Relaxed structures from a DFT study of Zr on Si's site in Si2ON2 (Cmc21)

They can include metastable forms and reference structures, such as a clean host or a free molecule. Learned potentials proposed many of the starting structures, and made any amorphous part.

A periodic cell (N64O32Si63Zr, charge -3, atomic moments summing to 0.5 μB), relaxed in r2SCAN:
160
Lattice="-8.8846 0 9.712 8.8846 0 9.712 -8.8846 11.0019 0" pbc="T T T"
N -6.313 7.505 0.729
Si -2.951 1.939 2.446
Si -1.582 4.673 2.42
Si -6.006 7.43 2.411
Si -10.462 10.208 2.433
Si -7.313 10.164 2.408
O -4.434 7.111 2.694
O -8.899 9.897 2.748
N -1.991 0.707 3.187
N 1.98 0.679 3.156
N -2.513 3.446 3.184
N -6.928 6.187 3.182
N -6.397 8.916 3.2
Si -1.574 0.842 4.841
Si 1.585 0.814 4.812
Si -6.021 3.542 4.886
Si -2.872 3.593 4.86
Si -7.286 6.329 4.859
Si -1.577 6.347 4.852
Si -11.752 9.086 4.861
Si -5.985 9.077 4.851
O 0.008 1.116 5.066
O -4.444 3.903 5.094
O -8.863 6.664 5.105
O -4.418 9.423 5.102
N -6.36 2.037 5.618
N -2.438 2.103 5.616
N 2.458 2.07 5.599
N -6.939 4.818 5.607
N -1.967 4.844 5.612
N -6.353 7.567 5.616
N -2.505 7.575 5.606
N -10.843 10.34 5.616
N -6.921 10.32 5.605
Si -2.818 1.949 7.287
Si 2.811 1.924 7.27
Si -7.277 4.678 7.292
Si -1.574 4.699 7.277
Si 1.567 4.655 7.267
Si -11.732 7.42 7.287
Si -5.982 7.436 7.29
Si -2.813 7.475 7.302
Si -10.451 10.181 7.283
Si -7.307 10.171 7.272
Si -6.014 1.806 7.355
O -4.367 1.675 7.495
O 4.376 1.672 7.472
O -8.867 4.356 7.534
O -0.005 4.364 7.478
O -4.407 7.147 7.546
O -8.88 9.825 7.499
N -1.901 0.691 8.045
N 1.912 0.676 8.045
N -6.288 3.514 8.012
N 1.985 6.117 8.041
N -10.811 6.18 8.046
N -6.954 6.223 8.027
N -11.363 8.931 8.038
N -6.377 8.948 8.036
N 6.705 0.608 8.091
N -2.42 3.436 8.059
N 2.42 3.398 8.054
N -1.942 6.185 8.052
N -2.429 8.951 8.068
Zr -7.503 0.834 9.282
Si -1.578 0.84 9.728
Si 1.574 0.825 9.727
Si 7.112 0.874 9.717
Si -5.923 3.62 9.69
Si -2.827 3.619 9.715
Si 2.822 3.581 9.716
Si 5.923 3.593 9.706
Si -10.466 6.32 9.724
Si -7.312 6.331 9.704
Si 1.594 6.316 9.706
Si -1.543 6.356 9.714
Si -14.938 9.072 9.654
Si -11.768 9.083 9.707
Si -6.01 9.083 9.71
Si -2.855 9.099 9.7
O -4.361 4.082 9.91
O 4.366 4.05 9.891
O 0.029 6.7 9.934
O -13.34 9.377 9.881
O 0.001 1.155 9.993
O -8.89 6.639 9.971
O -4.443 9.383 9.961
O -9.231 1.452 10.149
N -2.506 2.091 10.478
N 2.518 2.058 10.486
N 6.068 2.068 10.468
N -6.198 2.156 10.458
N -10.866 4.809 10.465
N -6.912 4.84 10.451
N -1.867 4.833 10.48
N 1.865 4.787 10.476
N -11.379 7.578 10.474
N -6.391 7.575 10.457
N -2.479 7.58 10.478
N -15.857 10.173 10.498
N -10.85 10.331 10.473
N -6.939 10.317 10.472
N -1.998 10.337 10.506
Si -5.98 1.933 12.091
Si -7.301 4.657 12.111
Si -6.003 7.411 12.124
Si -2.854 7.441 12.142
Si -2.864 1.934 12.162
Si 2.837 1.914 12.184
Si -1.56 4.689 12.16
Si 1.565 4.675 12.163
Si -11.752 7.442 12.153
Si -10.458 10.184 12.151
Si -7.311 10.164 12.153
O -8.887 4.364 12.354
O -4.428 7.091 12.37
O -8.886 9.819 12.351
O -4.417 1.608 12.476
O 4.39 1.601 12.536
O -0.001 4.362 12.459
N -1.921 0.697 12.896
N 1.923 0.661 12.913
N -6.393 3.429 12.895
N 2.483 3.435 12.91
N -2.493 3.452 12.905
N -10.831 6.188 12.887
N -6.923 6.167 12.874
N -1.933 6.2 12.909
N -11.378 8.947 12.908
N -6.367 8.916 12.876
N -2.495 8.945 12.907
Si -7.3 6.305 14.544
Si -1.553 0.834 14.592
Si 1.571 0.794 14.624
Si -6.017 3.564 14.553
Si -2.865 3.576 14.585
Si -1.552 6.334 14.581
Si -11.708 9.12 14.607
Si -6.018 9.059 14.561
O -8.875 6.588 14.747
O 0.01 1.223 14.751
O -4.444 3.897 14.811
O -4.442 9.386 14.812
N -2.495 2.077 15.335
N -6.929 4.804 15.315
N -1.939 4.828 15.337
N -6.348 7.52 15.294
N -2.471 7.581 15.331
N -7 10.24 15.288
N -10.782 10.35 15.34
O -9.016 8.771 16.575
Si -7.694 9.72 16.833
Si -2.906 1.882 17.008
Si -1.565 4.652 17.015
Si -5.997 7.361 16.98
Si -10.148 10.109 17.018
O -4.414 7.066 17.219
N -8.67 10.926 17.504
N -6.456 8.823 17.712
N -2.527 3.432 17.755

A periodic cell (N64O32Si63Zr, charge -1, atomic moments summing to 0.7 μB), relaxed in r2SCAN:
160
Lattice="-8.8846 0 9.712 8.8846 0 9.712 -8.8846 11.0019 0" pbc="T T T"
N -6.276 7.472 0.737
Si -2.983 1.937 2.448
Si -1.568 4.663 2.412
Si -5.987 7.416 2.43
Si -7.319 10.148 2.395
Si -10.44 10.219 2.414
O -4.414 7.096 2.714
O -8.895 9.858 2.774
N 1.988 0.695 3.135
N -1.974 0.721 3.154
N -2.524 3.446 3.17
N -6.923 6.18 3.188
N -6.389 8.912 3.197
Si -1.577 0.85 4.826
Si 1.578 0.828 4.809
Si -2.871 3.596 4.849
Si -1.561 6.34 4.843
Si -11.752 9.1 4.839
Si -6.009 3.575 4.85
Si -7.299 6.321 4.862
Si -6.013 9.072 4.853
O 0.003 1.149 5.044
O -4.439 3.931 5.094
O -8.871 6.656 5.105
O -4.44 9.402 5.11
N -6.352 2.063 5.581
N -2.48 2.092 5.602
N 2.468 2.074 5.603
N -6.939 4.809 5.618
N -1.938 4.834 5.599
N -6.38 7.565 5.619
N -2.493 7.575 5.602
N -10.837 10.347 5.597
N -6.935 10.328 5.596
Si -6.008 1.898 7.274
Si -2.85 1.938 7.276
Si 2.819 1.924 7.273
Si -7.306 4.65 7.296
Si -1.565 4.69 7.271
Si 1.568 4.679 7.28
Si -11.737 7.429 7.274
Si -6.013 7.417 7.287
Si -2.867 7.426 7.278
Si -10.454 10.187 7.269
Si -7.31 10.173 7.268
Si -1.592 10.186 7.281
O -4.416 1.632 7.515
O 4.391 1.631 7.486
O -8.887 4.333 7.525
O 0 4.369 7.514
O -4.438 7.095 7.527
O -8.883 9.845 7.499
N -6.93 0.647 7.885
N -1.928 0.693 8.036
N 1.921 0.677 8.04
N 6.784 0.652 8.018
N -2.443 3.433 8.034
N 2.443 3.415 8.041
N -10.815 6.185 8.034
N -6.942 6.176 8.039
N -1.933 6.194 8.036
N 1.966 6.167 8.034
N -11.363 8.937 8.028
N -6.378 8.938 8.031
N -2.499 8.929 8.032
N -6.368 3.42 8.059
Si -1.58 0.848 9.714
Si 1.57 0.83 9.717
Si 7.066 0.947 9.692
Si -2.811 3.632 9.7
Si 2.82 3.588 9.71
Si 5.904 3.612 9.702
Si -5.878 3.653 9.716
Si -10.457 6.316 9.71
Si -7.304 6.326 9.713
Si 1.594 6.319 9.707
Si -1.531 6.364 9.704
Si -14.879 9.015 9.694
Si -11.738 9.082 9.701
Si -6.003 9.09 9.705
Si -2.851 9.104 9.704
O -9.359 1.812 9.778
O -4.336 4.157 9.843
Zr -7.566 1.028 9.859
O 4.357 4.076 9.895
O 0.035 6.734 9.931
O -13.306 9.388 9.915
O -0.003 1.176 9.972
O -8.882 6.627 9.97
O -4.429 9.429 9.951
N -1.924 10.376 10.443
N -2.52 2.099 10.472
N 2.523 2.061 10.474
N 5.99 2.057 10.458
N -10.857 4.802 10.457
N -6.899 4.834 10.471
N -1.847 4.841 10.464
N 1.847 4.786 10.463
N -11.367 7.573 10.464
N -6.372 7.576 10.451
N -2.473 7.597 10.462
N -15.841 10.112 10.483
N -10.825 10.335 10.463
N -6.943 10.321 10.463
N -6.023 2.216 10.568
Si -7.291 4.664 12.135
Si -1.549 4.708 12.149
Si -11.737 7.429 12.138
Si -6.002 7.418 12.124
Si -2.857 7.453 12.132
Si -10.439 10.178 12.134
Si -7.315 10.162 12.139
Si -2.823 1.945 12.167
Si 2.829 1.919 12.167
Si -5.882 1.966 12.209
Si 1.559 4.681 12.151
O -8.875 4.334 12.356
O -4.427 7.093 12.367
O -8.88 9.79 12.362
O 0 4.362 12.461
O -4.349 1.591 12.598
O 4.37 1.584 12.561
N -1.86 0.705 12.881
N 1.881 0.681 12.89
N 2.486 3.443 12.89
N -6.362 3.459 12.939
N -2.489 3.474 12.891
N -10.796 6.187 12.879
N -6.943 6.187 12.882
N -1.928 6.218 12.894
N -11.384 8.949 12.887
N -6.359 8.93 12.869
N -2.509 8.972 12.871
Si -6.01 9.065 14.547
Si -1.55 0.837 14.572
Si 1.574 0.812 14.587
Si -6.013 3.591 14.596
Si -2.868 3.599 14.565
Si -7.304 6.329 14.556
Si -1.559 6.344 14.57
Si -11.753 9.088 14.562
O -4.438 3.913 14.848
O -8.875 6.665 14.81
O -4.441 9.407 14.805
O 0.009 1.171 14.861
N -2.498 2.082 15.302
N -6.945 4.827 15.327
N -1.941 4.835 15.325
N -6.355 7.547 15.298
N -2.48 7.593 15.312
N -10.824 10.327 15.309
N -6.987 10.261 15.268
Si -2.923 1.937 16.959
Si -1.576 4.663 17.003
Si -5.997 7.405 16.976
Si -7.311 10.153 16.972
O -4.42 7.086 17.217
O -8.905 9.875 17.245
N -2.55 3.44 17.743
N -6.388 8.893 17.726

A periodic cell (N32O16Si31Zr), relaxed in HSE06:
80
Lattice="8.8846 -5.5009 0 -8.8846 -5.5009 0 0 -5.5009 -9.712" pbc="T T T"
Si -1.573 -10.197 -9.698
Si 7.079 -10.104 -9.673
O 4.53 -12.442 -9.609
O -4.548 -12.472 -9.547
O 0.007 -9.907 -9.445
O -0.362 -14.985 -9.348
N 1.968 -11.727 -8.965
N 2.545 -9.011 -8.977
N 6.053 -8.935 -8.951
N -1.999 -11.699 -8.949
N 6.96 -11.664 -8.941
N -6.088 -8.851 -8.89
N -2.489 -8.93 -8.944
N 1.818 -6.341 -8.945
Si -1.563 -11.854 -7.29
Si 1.576 -11.885 -7.296
Si -2.811 -9.085 -7.255
Si 2.837 -9.12 -7.283
Si 1.558 -6.371 -7.275
Si -1.576 -6.299 -7.267
Si -5.892 -9.088 -7.235
Si 5.915 -9.066 -7.247
O 0.002 -12.238 -7.092
O -0.017 -6.604 -6.951
O -4.352 -9.45 -6.892
O 4.38 -9.427 -6.888
N 1.891 -10.357 -6.557
N -6.894 -10.343 -6.569
N -2.519 -13.061 -6.524
N 2.532 -13.093 -6.527
N -1.857 -10.323 -6.53
N 6.895 -10.297 -6.533
N -2.485 -7.56 -6.522
N 2.48 -7.605 -6.54
Si 1.582 -10.208 -4.873
Si -6.008 -7.473 -4.867
Si -2.871 -7.422 -4.853
Si 2.897 -7.449 -4.887
Si -1.571 -4.673 -4.87
Si 1.581 -4.721 -4.891
Si -1.533 -10.166 -4.847
Si 6.034 -7.409 -4.845
O 0.012 -4.396 -4.664
O 0.031 -9.837 -4.567
O -4.446 -7.132 -4.59
O 4.458 -7.095 -4.61
N 1.896 -11.763 -4.183
N 2.567 -8.972 -4.17
N -1.928 -11.668 -4.089
N -6.393 -8.985 -4.125
N -2.473 -8.927 -4.1
N 6.446 -8.91 -4.097
N -1.97 -6.168 -4.094
N 1.951 -6.23 -4.115
Si 2.956 -9.108 -2.512
Si -7.298 -6.387 -2.509
Si 2.836 -3.641 -2.451
Si -2.908 -9.074 -2.443
Si -1.586 -6.353 -2.425
Si 1.558 -6.4 -2.443
Si 7.318 -6.298 -2.412
Si -2.79 -3.573 -2.429
O -4.473 -9.416 -2.223
O 4.519 -9.353 -2.207
O -0.017 -6.724 -2.214
O 0.013 -12.037 -2.146
N 2.063 -10.391 -1.898
N -2.037 -10.325 -1.651
N -6.463 -7.653 -1.699
N 2.465 -7.661 -1.657
N -2.543 -7.572 -1.664
N 6.492 -7.593 -1.659
N 1.936 -4.895 -1.683
N -1.913 -4.838 -1.663
Zr 1.431 -10.032 -0.045
Si -2.992 -7.393 -0.003
Si 2.985 -7.385 -0.012
Si 1.579 -4.729 -0.005
Si 2.804 -1.978 -0.024
Si -2.809 -1.914 -0.006

A periodic cell (N32O16Si31Zr, charge -1, net moment 1 μB), relaxed in HSE06:
80
Lattice="8.8846 -5.5009 0 -8.8846 -5.5009 0 0 -5.5009 -9.712" pbc="T T T"
O -0.462 -14.698 -9.672
Si 3.022 -12.883 -9.703
Si -1.569 -10.189 -9.703
Si 1.595 -10.23 -9.697
Zr 1.32 -15.473 -9.556
O -4.53 -12.475 -9.564
O 4.564 -12.375 -9.576
O 0.013 -9.908 -9.441
N -1.995 -11.696 -8.957
N 7.039 -11.627 -8.974
N 2.581 -9.035 -8.96
N 6.018 -8.948 -8.951
N 1.978 -11.729 -8.946
N -2.475 -8.907 -8.947
N -5.988 -8.828 -8.862
N 1.825 -6.412 -8.928
Si 1.584 -11.879 -7.278
Si -1.561 -11.849 -7.297
Si -2.8 -9.063 -7.259
Si 2.836 -9.115 -7.258
Si 5.905 -9.067 -7.254
Si 1.557 -6.372 -7.293
Si -1.539 -6.275 -7.283
Si -5.858 -9.064 -7.22
O 0.003 -12.237 -7.088
O 4.381 -9.43 -6.852
O -0.009 -6.623 -6.884
O -4.324 -9.43 -6.833
N -6.88 -10.33 -6.574
N -2.527 -13.056 -6.535
N 2.527 -13.082 -6.493
N 1.893 -10.355 -6.526
N -1.845 -10.311 -6.547
N 6.911 -10.281 -6.544
N 2.471 -7.609 -6.508
N -2.484 -7.527 -6.546
Si -1.542 -10.17 -4.858
Si 2.877 -7.459 -4.857
Si -2.873 -7.41 -4.871
Si 6.016 -7.418 -4.856
Si -1.569 -4.668 -4.872
Si 1.586 -4.712 -4.896
Si 1.58 -10.204 -4.835
Si -6.022 -7.45 -4.833
O 0.012 -4.385 -4.672
O 0.015 -9.848 -4.564
O -4.445 -7.123 -4.589
O 4.447 -7.109 -4.607
N -1.95 -11.673 -4.114
N 1.905 -11.742 -4.128
N -6.409 -8.971 -4.115
N 2.532 -8.963 -4.113
N -2.483 -8.922 -4.127
N 6.429 -8.918 -4.1
N -1.964 -6.167 -4.1
N 1.955 -6.21 -4.104
Si -2.927 -9.075 -2.47
Si 2.894 -9.126 -2.429
Si -1.576 -6.356 -2.427
Si 1.58 -6.386 -2.427
Si -7.319 -6.346 -2.437
Si 7.291 -6.314 -2.434
Si -2.833 -3.588 -2.428
Si 2.811 -3.618 -2.441
O -0.026 -12.095 -2.191
O -4.493 -9.389 -2.245
O 4.486 -9.393 -2.204
O -0.004 -6.703 -2.22
N 1.986 -10.373 -1.797
N -2.114 -10.36 -1.688
N -6.473 -7.645 -1.68
N -2.539 -7.58 -1.679
N 6.457 -7.603 -1.671
N 1.931 -4.878 -1.667
N -1.922 -4.84 -1.666
N 2.524 -7.606 -1.65
Si -2.983 -7.4 -0.011
Si 7.081 -4.554 -0.021
Si 2.814 -1.982 -0.01
Si -2.789 -1.88 -0.01

A periodic cell (N32O16Si31Zr, charge -2), relaxed in HSE06:
80
Lattice="8.8846 -5.5009 0 -8.8846 -5.5009 0 0 -5.5009 -9.712" pbc="T T T"
Si -2.892 -12.975 -9.687
Si -1.6 -10.203 -9.683
Si -2.856 -7.409 -9.687
Si 2.836 -7.424 -9.706
Si -1.379 -15.553 -9.632
O 4.46 -12.512 -9.632
O -4.467 -12.605 -9.474
O -0.014 -9.885 -9.472
N 1.955 -11.693 -8.956
N 2.518 -8.982 -8.972
N 1.869 -6.282 -8.962
N 2.662 -14.338 -8.867
N -1.979 -11.707 -8.928
N 6.838 -11.694 -8.889
N -2.531 -8.961 -8.93
N 6.284 -8.97 -8.91
Si -1.563 -11.873 -7.273
Si 1.589 -11.869 -7.288
Si -5.948 -9.095 -7.252
Si 2.85 -9.094 -7.292
Si 5.978 -9.113 -7.26
Si 1.539 -6.351 -7.332
Si -1.586 -6.336 -7.288
Si -2.842 -9.105 -7.244
O 0.014 -12.207 -7.053
O 4.407 -9.404 -6.954
O -0.02 -6.653 -6.952
O -4.396 -9.451 -6.911
N -2.479 -13.104 -6.498
N 2.524 -13.09 -6.511
N -1.905 -10.357 -6.506
N -6.928 -10.339 -6.546
N 1.927 -10.347 -6.545
N 6.892 -10.349 -6.487
N -2.467 -7.609 -6.484
N 2.475 -7.586 -6.543
Si 1.595 -10.215 -4.863
Si -6.004 -7.482 -4.857
Si 2.89 -7.444 -4.894
Si 1.574 -4.722 -4.875
Si -1.546 -10.204 -4.826
Si -2.858 -7.469 -4.827
Si 6.04 -7.443 -4.832
Si -1.582 -4.709 -4.84
O 0.028 -9.879 -4.596
O -4.437 -7.17 -4.585
O 4.461 -7.113 -4.627
O 0.001 -4.411 -4.621
N 1.927 -11.761 -4.17
N 2.552 -8.96 -4.166
N -1.932 -11.706 -4.068
N -6.396 -8.985 -4.103
N -2.462 -8.966 -4.066
N 6.424 -8.946 -4.072
N -1.987 -6.197 -4.07
N 1.97 -6.22 -4.105
Si 2.896 -9.113 -2.488
Si -7.287 -6.392 -2.486
Si -2.851 -9.138 -2.383
Si -1.61 -6.368 -2.402
Si 1.56 -6.372 -2.437
Si 7.329 -6.336 -2.375
Si -2.835 -3.589 -2.402
Si 2.879 -3.629 -2.429
O -0.022 -6.618 -2.263
O 0.024 -12.188 -2.203
O -4.44 -9.47 -2.22
O 4.47 -9.369 -2.206
N 1.985 -10.38 -1.907
N -6.381 -7.626 -1.691
N -2.567 -7.586 -1.671
N 2.446 -7.638 -1.671
N 1.948 -4.869 -1.672
N -1.964 -10.373 -1.623
N 6.46 -7.619 -1.636
N -1.97 -4.86 -1.639
O -0.335 -8.684 -0.417
Zr 1.155 -9.871 -0.109
Si 2.912 -7.41 -0.003
Si 1.568 -4.698 0.001

A periodic cell (N32O16Si31Zr, charge -3, net moment 1 μB), relaxed in HSE06:
80
Lattice="8.8846 -5.5009 0 -8.8846 -5.5009 0 0 -5.5009 -9.712" pbc="T T T"
Si -2.95 -12.875 -9.705
Si 1.623 -10.183 -9.704
Si -1.542 -10.145 -9.684
Si 7.164 -10.081 -9.684
O -4.507 -12.464 -9.568
O 4.541 -12.444 -9.558
O 0.042 -9.874 -9.411
O -0.288 -15.001 -9.307
N 2.742 -14.368 -8.957
N 2.003 -11.683 -8.954
N 2.582 -8.96 -8.969
N -1.976 -11.653 -8.937
N 6.97 -11.624 -8.891
N -2.455 -8.881 -8.933
N 6.128 -8.891 -8.925
N 1.852 -6.304 -8.923
Si -1.546 -11.795 -7.274
Si 1.618 -11.832 -7.288
Si -5.934 -9.068 -7.322
Si 2.871 -9.063 -7.273
Si -2.816 -9.035 -7.257
Si 1.585 -6.323 -7.286
Si 5.972 -9.016 -7.236
Si -1.545 -6.259 -7.244
O 0.03 -12.129 -7.08
O -4.368 -9.376 -6.943
O 4.426 -9.348 -6.888
O 0.009 -6.568 -6.912
N 2.527 -13.078 -6.534
N -2.462 -13.019 -6.498
N -6.85 -10.322 -6.549
N -1.884 -10.278 -6.519
N 1.984 -10.33 -6.524
N 6.909 -10.265 -6.5
N 2.492 -7.572 -6.499
N -2.454 -7.528 -6.496
Si -6.001 -7.437 -4.869
Si 1.624 -4.704 -4.891
Si 1.639 -10.179 -4.822
Si -1.5 -10.126 -4.832
Si -2.841 -7.401 -4.827
Si 2.938 -7.447 -4.837
Si 6.107 -7.343 -4.803
Si -1.548 -4.635 -4.844
O 0.072 -9.754 -4.699
O 0.044 -4.448 -4.688
O -4.424 -7.127 -4.617
O 4.509 -7.065 -4.623
N 1.957 -11.718 -4.135
N -1.871 -11.597 -4.071
N 2.607 -8.957 -4.096
N -6.388 -8.947 -4.123
N -2.427 -8.887 -4.066
N 6.491 -8.865 -4.087
N 2.008 -6.193 -4.098
N -1.967 -6.13 -4.069
O -0.077 -2.138 -2.885
Si -7.645 -6.71 -2.607
Si 2.987 -9.206 -2.372
Si -2.873 -9.099 -2.399
Si 1.613 -6.368 -2.429
Si -1.555 -6.325 -2.405
Si 7.682 -6.335 -2.406
Si 2.835 -3.602 -2.443
Si -2.686 -3.476 -2.396
O -4.471 -9.334 -2.268
O 4.625 -9.216 -2.197
O 0.021 -6.694 -2.239
N 0.267 -10.986 -1.966
N -6.486 -7.645 -1.689
N -2.498 -7.553 -1.65
N 2.551 -7.558 -1.673
N 1.938 -4.851 -1.675
N -2.142 -10.367 -1.593
N 6.617 -7.524 -1.605
N -1.863 -4.807 -1.646
Zr 1.44 -10.124 -0.449
Si 2.984 -7.396 -0.013
Si 2.805 -1.886 -0.044
Si -2.782 -1.843 -0.006

A periodic cell (N32O16Si31Zr, charge +1, net moment 1 μB), relaxed in HSE06:
80
Lattice="8.8846 -5.5009 0 -8.8846 -5.5009 0 0 -5.5009 -9.712" pbc="T T T"
Si -1.567 -10.194 -9.71
O 4.524 -12.453 -9.597
O -4.542 -12.557 -9.513
O 0.001 -9.904 -9.449
O -0.456 -14.936 -9.283
N 1.965 -11.718 -8.968
N 2.511 -8.994 -8.986
N 1.825 -6.295 -8.955
N -1.986 -11.706 -8.948
N 6.956 -11.702 -8.945
N -2.503 -8.953 -8.947
N -6.13 -8.851 -8.896
N 6.143 -8.912 -8.937
Si 1.589 -11.878 -7.295
Si -1.548 -11.847 -7.28
Si -2.825 -9.098 -7.257
Si 2.823 -9.112 -7.302
Si 1.573 -6.362 -7.278
Si -1.565 -6.33 -7.262
Si -5.905 -9.086 -7.239
Si 5.951 -9.076 -7.167
O 0.012 -12.231 -7.092
O 4.4 -9.444 -7.025
O -0.004 -6.623 -6.972
O -4.365 -9.462 -6.91
N 1.908 -10.35 -6.554
N -6.908 -10.334 -6.567
N -2.5 -13.066 -6.516
N 2.541 -13.088 -6.526
N -1.862 -10.327 -6.53
N 6.921 -10.317 -6.526
N -2.489 -7.572 -6.526
N 2.505 -7.597 -6.548
Si 1.588 -10.2 -4.872
Si -6.003 -7.461 -4.864
Si -2.872 -7.427 -4.856
Si 2.901 -7.443 -4.887
Si -1.55 -4.681 -4.853
Si 1.592 -4.711 -4.884
Si -1.527 -10.167 -4.849
Si 6.038 -7.411 -4.833
O 0.033 -9.83 -4.574
O -4.439 -7.12 -4.584
O 4.466 -7.092 -4.616
O 0.023 -4.383 -4.644
N 1.898 -11.752 -4.175
N 2.575 -8.966 -4.168
N -1.912 -11.676 -4.095
N -6.375 -8.978 -4.123
N -2.48 -8.936 -4.103
N 6.432 -8.926 -4.104
N -1.949 -6.183 -4.103
N 1.955 -6.225 -4.119
Si -2.916 -9.081 -2.455
Si 2.945 -9.105 -2.505
Si -7.303 -6.373 -2.506
Si -1.564 -6.358 -2.439
Si 1.567 -6.393 -2.447
Si 7.319 -6.332 -2.425
Si -2.81 -3.597 -2.435
Si 2.836 -3.629 -2.448
O -4.472 -9.409 -2.185
O 4.504 -9.38 -2.195
O -0.005 -6.731 -2.206
O 0.01 -12.044 -2.129
N 2.019 -10.367 -1.875
N -2.044 -10.347 -1.667
N 2.47 -7.652 -1.657
N -6.454 -7.632 -1.702
N -2.531 -7.578 -1.676
N 6.479 -7.613 -1.667
N -1.921 -4.855 -1.668
N 1.931 -4.884 -1.689
Zr 1.389 -9.995 -0.037
Si 2.974 -7.382 -0.012
Si -2.984 -7.322 -0.05
Si 1.57 -4.726 -0.014
Si 7.089 -4.699 -0.004
Si -2.83 -1.952 -0.017
Si 2.774 -1.967 -0.027

A periodic cell (N32O16Si31Zr, charge +2), relaxed in HSE06:
80
Lattice="8.8846 -5.5009 0 -8.8846 -5.5009 0 0 -5.5009 -9.712" pbc="T T T"
Si -1.49 -10.189 -9.707
Si 6.536 -10.242 -9.709
O 4.438 -12.79 -9.514
O -4.517 -12.5 -9.502
O 0.071 -9.876 -9.46
N 1.987 -11.72 -8.973
N 2.603 -9.018 -9
N 1.774 -6.36 -8.978
N -2.638 -14.355 -8.905
N 2.273 -14.424 -8.944
N -1.948 -11.67 -8.939
N 6.817 -11.67 -8.928
N -2.388 -8.947 -8.929
O 0.82 -14.271 -8.813
Si 1.579 -11.877 -7.304
Si -1.558 -11.803 -7.264
Si -6.046 -9.155 -7.279
Si -2.877 -9.095 -7.285
Si 2.88 -9.127 -7.302
Si 1.533 -6.412 -7.286
O -4.462 -9.457 -7.245
Si 5.985 -9.026 -7.177
Si -1.631 -6.32 -7.225
O -0.067 -6.664 -7.059
O 0.002 -12.117 -7.026
O 4.444 -9.417 -6.968
N 2.495 -13.141 -6.558
N 1.97 -10.373 -6.562
N 2.487 -7.625 -6.553
N -2.48 -13.029 -6.49
N -6.934 -10.408 -6.546
N -1.958 -10.307 -6.492
N 6.943 -10.289 -6.522
N -2.574 -7.564 -6.528
Si 1.606 -10.206 -4.896
Si -6.019 -7.5 -4.899
Si 2.913 -7.46 -4.894
Si 1.588 -4.746 -4.874
Si -1.521 -10.134 -4.844
Si -2.897 -7.394 -4.849
Si 6.049 -7.375 -4.816
Si -1.54 -4.653 -4.848
O 0.049 -9.815 -4.609
O -4.47 -7.124 -4.583
O 4.471 -7.069 -4.609
O 0.032 -4.379 -4.61
N 1.873 -11.783 -4.199
N 2.608 -8.996 -4.17
N -6.343 -9.016 -4.138
N -2.457 -8.893 -4.092
N 6.462 -8.887 -4.093
N 1.941 -6.259 -4.133
N -1.969 -6.152 -4.103
N -1.884 -11.641 -4.044
Si 2.992 -9.102 -2.508
Si -2.899 -8.994 -2.462
Si -7.209 -6.386 -2.531
Si 1.562 -6.399 -2.47
Si 2.874 -3.66 -2.463
Si -1.557 -6.321 -2.44
Si 7.358 -6.294 -2.389
Si -2.77 -3.57 -2.434
O -4.424 -9.44 -2.163
O 4.55 -9.335 -2.164
O -0.008 -6.732 -2.209
O 0.074 -11.858 -1.979
N 2.133 -10.399 -1.85
N -6.418 -7.659 -1.715
N 2.478 -7.648 -1.713
N -2.538 -7.522 -1.663
N 1.969 -4.903 -1.703
N -1.866 -4.811 -1.668
N -1.983 -10.263 -1.612
N 6.5 -7.565 -1.646
Zr 0.934 -10.35 -0.283
Si 2.844 -7.445 -0.06
Si -2.949 -7.307 -0.007
Si 1.627 -4.726 -0.026
Si -2.861 -2.038 -0.008
Si 2.829 -1.978 -0.029

A periodic cell (N32O16Si31Zr, charge -4), relaxed in HSE06:
80
Lattice="8.8846 -5.5009 0 -8.8846 -5.5009 0 0 -5.5009 -9.712" pbc="T T T"
Si 2.946 -12.922 -9.681
Si 1.63 -10.215 -9.668
Si 7.162 -10.09 -9.665
O 4.517 -12.48 -9.552
O -4.495 -12.474 -9.453
O 0.039 -9.887 -9.423
O -0.27 -15.056 -9.345
N -1.964 -11.668 -8.982
N -6.178 -8.922 -8.966
N -2.469 -8.879 -8.99
N 1.861 -6.314 -8.96
N 1.967 -11.723 -8.919
N 6.943 -11.638 -8.921
N 2.577 -9.007 -8.907
N 6.134 -8.905 -8.936
Si -1.576 -11.806 -7.305
Si -5.995 -9.086 -7.321
Si -2.866 -9.029 -7.321
Si 1.601 -6.364 -7.308
Si -1.55 -6.281 -7.276
Si 1.594 -11.806 -7.217
Si 2.815 -9.165 -7.181
Si 5.946 -9.033 -7.238
O -0.016 -12.135 -7.082
O -4.412 -9.33 -6.978
O 0.006 -6.584 -6.972
O 4.422 -9.372 -6.873
N -2.017 -10.312 -6.581
N 2.442 -13.133 -6.502
N -2.49 -13.031 -6.52
N -6.85 -10.373 -6.541
N 6.926 -10.276 -6.525
N 2.479 -7.607 -6.482
N -2.458 -7.543 -6.526
N 1.986 -10.395 -6.435
O -0.012 -9.615 -5.091
Si -1.532 -10.1 -4.934
Si -2.858 -7.41 -4.857
Si 1.652 -4.739 -4.878
Si -1.528 -4.648 -4.867
Si -6.031 -7.46 -4.845
Si 2.9 -7.509 -4.818
Si 6.108 -7.347 -4.819
O -4.433 -7.144 -4.657
O 0.064 -4.445 -4.675
O 4.499 -7.135 -4.603
Si 1.302 -10.202 -4.286
N -1.793 -11.603 -4.138
N -6.339 -9.01 -4.11
N -2.449 -8.899 -4.094
N 6.56 -8.852 -4.105
N 2 -6.227 -4.075
N -1.971 -6.14 -4.095
N 1.967 -11.796 -4.04
N 2.518 -8.96 -4.014
N 0.39 -10.404 -2.7
Si -1.07 -11.602 -2.491
Si 3.012 -9.171 -2.353
Si -2.848 -9.116 -2.427
Si 1.594 -6.391 -2.408
Si -1.58 -6.319 -2.422
Si 2.906 -3.682 -2.432
Si -2.674 -3.428 -2.42
O -4.401 -9.547 -2.287
O 4.643 -9.244 -2.257
Si -7.319 -6.419 -2.313
O -0.009 -6.692 -2.23
O 0.085 -1.748 -2.154
N -6.26 -7.738 -1.66
N -2.551 -7.551 -1.676
N 6.549 -7.439 -1.706
N -1.86 -4.786 -1.678
N -2.014 -10.334 -1.603
N 2.512 -7.583 -1.627
N 1.95 -4.888 -1.647
Zr 1.434 -10.13 -0.54
Si -2.8 -1.843 -0.091
Si -2.959 -7.382 0.001
Si -1.537 -4.647 0
Si 2.834 -1.965 0
